Relaxed structures: Ti2NbSb

In Ti2NbSb, every Ti atom was replaced by V, Zr or Ta. Each began in the structure of Ti2NbSb, and the atoms and the lattice relaxed within its symmetry.

Ta2NbSb (Ama2), relaxed in PBEsol:
{"group": "Ama2", "cell": {"a": 5.249, "b": 7.401, "c": 7.401}, "sites": [["Nb", "4b", 0.25, 0.1257, 0.3676], ["Sb", "4b", 0.25, 0.2512, 0.7421], ["Ta", "4a", 0, 0, 0.991], ["Ta", "4b", 0.25, 0.3754, 0.1181]]}

V2NbSb (Ama2), held on the lattice of Ti2NbSb, relaxed in r2SCAN:
{"group": "Ama2", "cell": {"a": 5.235, "b": 7.315, "c": 7.463}, "sites": [["Nb", "4b", 0.25, 0.124, 0.3647], ["Sb", "4b", 0.25, 0.2359, 0.7427], ["V", "4a", 0, 0, 0.003], ["V", "4b", 0.25, 0.3662, 0.1083]]}

V2NbSb (Ama2), held on the lattice of Ti2NbSb, relaxed in PBEsol:
{"group": "Ama2", "cell": {"a": 5.18, "b": 7.257, "c": 7.396}, "sites": [["Nb", "4b", 0.25, 0.1239, 0.3646], ["Sb", "4b", 0.25, 0.2366, 0.7427], ["V", "4a", 0, 0, 0.0021], ["V", "4b", 0.25, 0.3675, 0.1094]]}
